Tetragonal RuPtIr4Si6 from first principles

This crystal was modelled from PtNi2Si3 (P-4m2; itself made from NiSi2 by substitution) by replacing 50% of the Pt by Ru in an ordered pattern, then replacing Ni by Ir.

The geometry is from LDA (VASP, 450 eV cutoff) under symmetry constraints. Values from the machine-learned potential PET-OMat-S follow a separate relaxation.

Computing times, on virtual CPUs of a shared Intel Xeon (Granite Rapids) server
Method | k-points | One run
LDA (VASP) | 6×6×6 | not given
r2SCAN (our DFT code) | 6×6×6 | 3.8 min on 2 CPUs
PET-OMat-S | n/a | under 1 s on 1 CPU
One run is the wall time to compute the 12-atom cell from scratch, at fixed geometry with those k-points, plus any analysis of its bands, orbitals and charges, which differs between methods.

A machine-learned potential finds that this structure, once disturbed, distorts and gains at least 60 meV per atom. The density of states is a broadened average over interpolated bands, and can be 20% or more from the value at the Fermi level itself.

The crystal is tetragonal (I-42m). Its primitive cell in POSCAR format:
RuPtIr4Si6
1.0
-3.787 3.787 0
-3.787 -3.787 0
3.787 0 6.4494
Si Ir Ru Pt
6 4 1 1
Direct
0 0 0
0.5 0.5 0
0.25 0.25 0.5
0.75 0.75 0.5
0.0016 0.5016 0.0033
0.4984 0.9984 0.9967
0.1387 0.135 0.7737
0.635 0.6387 0.7737
0.3613 0.8613 0.2263
0.865 0.365 0.2263
0.25 0.75 0.5
0.75 0.25 0.5

Property | LDA | PET-OMat-S
Formation energy (eV/atom) | −0.343 | −0.361
Volume per atom (Å³) | 15.42 | 15.87
Density of states within 0.4 eV of E_F (states/eV per atom) | 0.53 | n/a

It has no band gap in LDA.

At 0 K, PET-OMat-S finds it unstable, with imaginary vibration at the zone centre (down to 33i cm⁻¹).